Crystal record: AlScTa2O8 (P2)

AlScTa2O8 was derived from YScTa2O8 (P2; itself made from ScTaO4 by substitution) by replacing Y by Al.

How was it computed?
VASP relaxed the cell in PBEsol, with PBE PAW potentials (O, Al, Sc_sv, Ta_pv), a 520 eV cutoff, Gaussian smearing of 0.02 eV. A copy was also relaxed with the machine-learned potential SevenNet-l3i5+D3(BJ).

Computing times, on virtual CPUs of a shared server
Method | k-points | One run
PBEsol (VASP) | 5×4×5 | 2.9 min on 1 CPU
SevenNet-l3i5+D3(BJ) | n/a | under 1 s on 1 CPU
One run is the wall time to compute the 12-atom cell from scratch, at fixed geometry with those k-points, plus any analysis of its bands, orbitals and charges, which differs between methods.

Where are the atoms?
The crystal is monoclinic, P2 (No. 3), with a = 4.655 Å, b = 5.586 Å, c = 4.998 Å, β = 90.1°. Its sites are O 2e (0.237, 0.881, 0.171), 2e (0.268, 0.396, 0.151), 2e (0.275, 0.624, 0.682), 2e (0.212, 0.107, 0.673); Sc 1d (1/2, 0.333, 1/2); Al 1c (1/2, 0.662, 0); Ta 1a (0, 0.174, 0), 1b (0, 0.815, 1/2). Sc has 6 O at 2.04 to 2.14 Å; Ta has 6 O at 1.90 to 2.15 Å; Al has 6 O at 1.91 to 1.99 Å.

What does the calculation predict?
Property | Method and value
Band gap (eV) | PBEsol gives 3.52
Formation energy (eV/atom) | PBEsol gives −3.138, SevenNet-l3i5+D3(BJ) gives −3.083
Volume per atom (Å³) | PBEsol gives 10.83, SevenNet-l3i5+D3(BJ) gives 10.97
Bulk modulus (GPa) | SevenNet-l3i5+D3(BJ) gives 196
Harmonic-mean electron mass (m_e) | PBEsol gives 1.820
Harmonic-mean hole mass (m_e) | PBEsol gives 1.92

In PBEsol the gap is indirect; the valence edge is mainly O p.

What is known of its stability?
At 0 K, SevenNet-l3i5+D3(BJ) finds no imaginary vibration in a supercell of 48 atoms.